Ti5SnSi2 (I4/mcm)

This crystal was built from Ti5GeSi2 (I4/mcm) by replacing Ge by Sn.

r2SCAN: meta-GGA DFT (VASP), gave the structure
PBEsol: plane-wave DFT (Quantum ESPRESSO), relaxed for itself
SevenNet-0: machine-learned potential, relaxed for itself

Computing times, on virtual CPUs of a shared Intel Xeon server
Method | k-points | One run
r2SCAN (VASP) | 6×6×6 | not given
PBEsol (Quantum ESPRESSO) | 6×6×6 | 8.8 min on 16 CPUs
SevenNet-0 | n/a | under 1 s on 1 CPU
One run is the wall time to compute the 16-atom cell from scratch, at fixed geometry with those k-points, plus any analysis of its bands, orbitals and charges, which differs between methods.

The density of states is a broadened average over interpolated bands, and can be 20% or more from the value at the Fermi level itself.

The crystal is tetragonal (I4/mcm). Its primitive cell in POSCAR format:
Ti5SnSi2
1.0
-3.3342 3.3342 5.9724
3.3342 -3.3342 5.9724
3.3342 3.3342 -5.9724
Si Ti Sn
4 10 2
Direct
0.868 0.368 0.236
0.132 0.632 0.764
0.368 0.132 0.5
0.632 0.868 0.5
0 0 0
0.5 0.5 0
0.805 0.305 0.8241
0.195 0.695 0.1759
0.305 0.4809 0.5
0.695 0.5191 0.5
0.4809 0.9809 0.1759
0.5191 0.0191 0.8241
0.9809 0.805 0.5
0.0191 0.195 0.5
0.25 0.25 0
0.75 0.75 0

At 0 K, SevenNet-0 finds no imaginary vibration at the zone centre.

Property | r2SCAN | PBEsol | SevenNet-0
Formation energy (eV/atom) | −0.641 | −0.676 | −0.693
Volume per atom (Å³) | 16.60 | 16.19 | 16.85
Bulk modulus (GPa) | n/a | n/a | 112
Density of states within 0.4 eV of E_F (states/eV per atom) | 1.10 | 1.13 | n/a

It has no band gap in r2SCAN, and the states at the Fermi level are mainly Ti d.